Magnetic moments of KNi2F7 (Cmmm)

The starting structure is that of KTi2F7 (Cmmm), with Ti replaced by Ni.

VASP relaxed the atoms and the lattice in PBE+U, with PBE PAW potentials (F, K_sv, Ni_pv), a 520 eV cutoff, Gaussian smearing of 0.05 eV, U = 6.2 eV on Ni d and 4×4×3 k-points along the computed cell's own vectors. r2SCAN was run once at that geometry, with no U, from the same starting spins. The spins are collinear and spin–orbit coupling is left out, so no moment has an orbital part. An atom's moment is the part within a sphere round it, so the atoms' moments needn't add up to the cell's. In a test, such moments on V to Ni lay typically 0.2 to 0.4 μB from measured ordered moments. In a test, a search of spin orders like the one below ended with antiparallel spins for three in four known antiferromagnets, and with parallel ones for seven in eight ferromagnets.

Computing times, on virtual CPUs of a shared server
Method | k-points | Work | Runs | Total CPU time
PBE+U (VASP) | 4×4×3 | 1 cell of 20 atoms, relaxed | 22 | 8.2 h
r2SCAN (VASP) | 4×4×3 | 1 cell of 20 atoms, fixed geometry | 1 | 58 min
A total includes any relaxation, mostly from another method's geometry, and further runs for band edges, spin states, other properties or references, whose cells and meshes can differ.

The PBE+U formation energy is against the pure elements, each relaxed by the same method but with no U on Ni. It includes the fitted corrections of Wang et al. (2021) that the Materials Project uses: −0.462 eV for each F and −2.541 eV for each Ni. In a test on known compounds, such values lay typically 0.05 eV per atom from measured enthalpies, and over 0.18 in one case of ten. It doesn't show whether the crystal is stable against other compounds.

The crystal is orthorhombic (Cmmm). Its 20-atom cell in fractional coordinates:
a, b, c = 5.997, 5.997, 7.799 Å; α, β, γ = 90°, 90°, 117.81°
F 0.9562 0.6644 0.25
F 0.697 0.303 0
F 0.6644 0.9562 0.25
F 0.5 0.5 0.25
F 0.3356 0.0438 0.25
F 0.303 0.697 0
F 0.0438 0.3356 0.25
F 0.9562 0.6644 0.75
F 0.697 0.303 0.5
F 0.6644 0.9562 0.75
F 0.5 0.5 0.75
F 0.3356 0.0438 0.75
F 0.303 0.697 0.5
F 0.0438 0.3356 0.75
K 0 0 0
K 0 0 0.5
Ni 0.6927 0.3073 0.25
Ni 0.3073 0.6927 0.25
Ni 0.6927 0.3073 0.75
Ni 0.3073 0.6927 0.75

Spin moments in μB, in the same order of atoms:
PBE+U: 0.00 0.00 0.00 0.00 0.00 0.00 0.00 0.00 0.00 0.00 0.00 0.00 0.00 0.00 0.00 0.00 2.25 −2.25 −2.25 2.25
r2SCAN: −0.01 0.00 0.01 0.00 −0.01 0.00 0.01 0.01 0.00 −0.01 0.00 0.01 0.00 −0.01 0.00 0.00 2.09 −2.09 −2.09 2.09

Property | Method and value
Net spin moment of the 20-atom cell | PBE+U gives 0.00 μB, r2SCAN gives 0.00 μB
Formation energy | PBE+U gives −2.094 eV/atom
Volume | PBE+U gives 12.40 Å³ per atom

In PBE+U the state given has antiparallel spins that cancel, and a gap at the computed k-points. Its spins started with sizes of 1 μB on Ni. The cell was doubled to hold this order. The crystal was first relaxed from a start with parallel spins, and two other patterns of signs were then tried at that geometry. The lower lay 89 meV per atom of Ni below the first state, so it was relaxed in its turn and is the one given. The first had parallel spins, with a net moment of 12.00 μB for this cell. An order that wasn't tried may lie lower. The relaxation kept the symmetry of the atoms and their starting spins. Any distortions of under 0.02 Å were then averaged out.